Relaxed structures: FeCl2

Films of FeCl2 with (100) faces were cut to different thicknesses. Each has the bulk's composition, and bare surfaces. The in-plane lattice was held at the bulk's, and all atoms relaxed.

FeCl2 (P42/mnm), spin-polarized, not the ground state, relaxed in PBE (GPAW):
{"group": "P4_2/mnm", "cell": {"a": 5.939, "c": 3.589}, "sites": [["Cl", "4f", 0.1982, 0.8018, 0.5], ["Fe", "2a", 0, 0, 0]]}

The (100) surface of FeCl2 (P42/mnm), 5.9 Å film, spin-polarized, not the ground state, relaxed in PBE (GPAW):
6
Lattice="5.9393 0 0 0 3.5886 0 0 0 18.322" pbc="T T F"
Cl 4.826 1.794 6.553
Fe 5.666 0 7.855
Cl 1.387 1.794 8.491
Cl 4.357 0 9.831
Fe 2.696 1.794 10.467
Cl 1.856 0 11.769

The (100) surface of FeCl2 (P42/mnm), 8.9 Å film, spin-polarized, not the ground state, relaxed in PBE (GPAW):
9
Lattice="5.9393 0 0 0 3.5886 0 0 0 21.2915" pbc="T T F"
Cl 5.125 1.794 6.477
Fe 5.889 0 7.836
Cl 1.517 1.794 8.604
Cl 4.361 0 9.656
Fe 2.97 1.794 10.646
Cl 1.579 0 11.635
Cl 4.423 1.794 12.688
Fe 0.051 0 13.455
Cl 0.814 1.794 14.814

The (100) surface of FeCl2 (P42/mnm), 11.9 Å film, spin-polarized, not the ground state, relaxed in PBE (GPAW):
12
Lattice="5.9393 0 0 0 3.5886 0 0 0 24.2609" pbc="T T F"
Cl 4.844 1.794 6.152
Fe 5.68 0 7.458
Cl 1.4 1.794 8.092
Cl 4.353 0 9.422
Fe 2.719 1.794 10.075
Cl 1.791 0 11.327
Cl 4.761 1.794 12.934
Fe 5.688 0 14.186
Cl 1.383 1.794 14.839
Cl 4.37 0 16.169
Fe 2.711 1.794 16.803
Cl 1.874 0 18.109

The (100) surface of FeCl2 (P42/mnm), 14.8 Å film, spin-polarized, not the ground state, relaxed in PBE (GPAW):
15
Lattice="5.9393 0 0 0 3.5886 0 0 0 27.2304" pbc="T T F"
Cl 5.144 1.794 6.417
Fe 5.887 0 7.787
Cl 1.511 1.794 8.567
Cl 4.36 0 9.594
Fe 2.95 1.794 10.599
Cl 1.687 0 11.65
Cl 4.651 1.794 12.559
Fe 0 0 13.615
Cl 1.288 1.794 14.671
Cl 4.253 0 15.581
Fe 2.989 1.794 16.632
Cl 1.579 0 17.637
Cl 4.429 1.794 18.664
Fe 0.053 0 19.443
Cl 0.795 1.794 20.814
